Relaxed structures: LiAg3Cl4

The amount of S in LiAg3Cl4 was varied, by putting it in place of one Cl atom in cells of 32, 16 and 8 atoms. In each cell the atoms and the lattice relaxed.

LiAg3Cl4 (I-42m), relaxed in PBEsol:
{"group": "I-42m", "cell": {"a": 5.782, "c": 11.488}, "sites": [["Ag", "2b", 0, 0, 0.5], ["Ag", "4d", 0, 0.5, 0.25], ["Cl", "8i", 0.236, 0.236, 0.8816], ["Li", "2a", 0, 0, 0]]}

LiAg3Cl4 (I-42m), relaxed in PBE0:
{"group": "I-42m", "cell": {"a": 5.907, "c": 11.76}, "sites": [["Ag", "2b", 0, 0, 0.5], ["Ag", "4d", 0, 0.5, 0.25], ["Cl", "8i", 0.2328, 0.2328, 0.883], ["Li", "2a", 0, 0, 0]]}

S substituting for Cl in LiAg3Cl4 (I-42m), 6.25% S, spin-polarized, relaxed in PBEsol:
32
Lattice="5.5029 5.5029 0 -5.801 5.801 0.0024 5.6497 -0.1469 11.4943" pbc="T T T"
Li -0.186 11.192 0.104
Ag 2.479 8.527 0.244
Cl -1.708 7.21 0.944
Cl 1.182 4.321 1.307
Cl 4.148 6.857 1.264
Cl 1.059 9.947 1.669
Ag -2.743 6.113 2.917
Ag -0.61 8.246 2.917
Ag -0.058 2.749 2.963
Ag 2.754 5.561 2.963
Cl -1.49 4.379 4.283
Cl 1.124 6.993 4.283
Cl 1.433 1.43 4.496
Cl 4.073 4.07 4.496
Li 2.316 8.69 5.303
Li 2.817 2.686 5.943
Ag -0.057 5.56 6.131
Ag 5.226 5.779 6.194
S 3.617 7.389 6.85
Cl 6.909 4.097 6.93
Cl 4.177 1.326 7.329
Cl 1.48 4.022 7.392
Ag 3.302 5.643 8.392
Ag 5.363 7.704 8.392
Ag 5.938 2.678 8.808
Ag 8.327 5.067 8.808
Cl 1.318 6.655 10.01
Cl 4.351 9.688 10.01
Cl 4.212 4.093 10.085
Cl 6.913 6.794 10.085
Ag 8.012 2.993 10.95
Li 5.451 5.555 11.484

S substituting for Cl in LiAg3Cl4 (I-42m), 12.5% S, relaxed in PBEsol:
16
Lattice="-2.9981 2.9981 -5.8751 2.7703 -2.7703 -5.6447 -5.4727 -5.4727 0" pbc="T T T"
Ag -5.539 -2.684 -8.487
Ag -2.789 0.066 -8.487
Cl -4.136 -4.115 -7.056
Cl -1.358 -1.337 -7.056
Li 2.455 -2.455 -6.001
Li -2.769 -2.704 -5.722
Ag -5.619 0.146 -5.677
Ag -0.318 0.318 -5.207
S -1.964 1.964 -4.82
Cl -1.438 -4.035 -4.26
Cl -4.154 -1.319 -4.311
Cl 1.311 -1.311 -4.327
Ag -5.797 -3.058 -3.184
Ag -2.415 0.324 -3.184
Cl -4.178 -3.981 -1.545
Cl -1.492 -1.294 -1.545

S substituting for Cl in LiAg3Cl4 (I-42m), 12.5% S, relaxed in HSE06:
16
Lattice="-3.0206 3.0206 -5.9497 2.8884 -2.8884 -5.8156 -5.7329 -5.7329 0" pbc="T T T"
Ag -2.962 -2.771 -11.681
Ag -5.773 -2.853 -8.716
Ag -2.88 0.04 -8.716
Cl -4.256 -4.272 -7.206
Cl -1.461 -1.477 -7.206
Li 2.737 -2.737 -6.024
Li -2.868 -2.865 -5.841
Ag -0.196 0.196 -5.488
S -1.798 1.798 -4.742
Cl 1.47 -1.47 -4.481
Cl -4.294 -1.439 -4.459
Cl -1.522 -4.21 -4.395
Ag -5.971 -3.032 -3.175
Ag -2.701 0.238 -3.175
Cl -4.412 -4.275 -1.5
Cl -1.458 -1.321 -1.5

S substituting for Cl in LiAg3Cl4 (I-42m), 25% S, relaxed in PBEsol:
8
Lattice="0.1684 -5.5743 0.1008 -5.5743 0.1684 -0.1008 -2.8027 -2.6032 -5.7056" pbc="T T T"
Ag -5.62 -5.191 -5.056
S -7.257 -3.555 -4.612
Cl -3.998 -6.814 -4.193
Ag -5.589 -3.12 -2.993
Ag -2.117 -5.391 -2.892
Cl -3.946 -3.993 -1.396
Cl -1.413 -1.46 -1.396
Li -0.023 -5.383 -0.183
